Tetragonal Ta2PtCuAl8 from first principles

Ta2PtCuAl8 was modelled from Mo2PtCuAl8 (P422; itself made from Al2Cu by substitution) by replacing Mo by Ta.

How was it computed?
r2SCAN: meta-GGA DFT (VASP), gave the structure
PBEsol: plane-wave DFT (VASP), relaxed for itself
PET-OMAD-S: machine-learned potential, relaxed for itself
LDA: all-electron DFT (FLEUR), at the r2SCAN geometry

Computing times, on virtual CPUs of a shared server
Method | k-points | One run
r2SCAN (VASP) | 5×5×6 | not given
r2SCAN (GPAW) | 5×5×6 | 75 s on 8 CPUs
PBEsol (VASP) | 5×5×6 | not given
LDA (FLEUR) | 5×5×6 | not given
PET-OMAD-S | n/a | under 1 s on 1 CPU
One run is the wall time to compute the 12-atom cell from scratch, at fixed geometry with those k-points, plus any analysis of its bands, orbitals and charges, which differs between methods.

The density of states is a broadened average over interpolated bands, and can be 20% or more from the value at the Fermi level itself.

What does the calculation predict?
Property | Method and value
Formation energy (eV/atom) | r2SCAN gives −0.193, PBEsol gives −0.142, PET-OMAD-S gives −0.137
Volume per atom (Å³) | r2SCAN gives 19.03, PBEsol gives 18.88, PET-OMAD-S gives 18.90
Bulk modulus (GPa) | PET-OMAD-S gives 100
Density of states within 0.4 eV of E_F (states/eV per atom) | r2SCAN gives 0.29, PBEsol gives 0.33, LDA gives 0.34

It has no band gap in r2SCAN.

What is known of its stability?
At 0 K, PET-OMAD-S finds no imaginary vibration at the zone centre.

Where are the atoms?
The crystal is tetragonal (P4/mmm). Its primitive cell in POSCAR format:
Ta2PtCuAl8
1.0
6.4386 0 0
0 6.4386 0
0 0 5.5072
Al Cu Ta Pt
8 1 2 1
Direct
0.2532 0.2532 0.7502
0.7468 0.2532 0.7502
0.7468 0.2532 0.2498
0.2532 0.2532 0.2498
0.7468 0.7468 0.2498
0.2532 0.7468 0.2498
0.2532 0.7468 0.7502
0.7468 0.7468 0.7502
0.5 0.5 0
0 0 0
0.5 0.5 0.5
0 0 0.5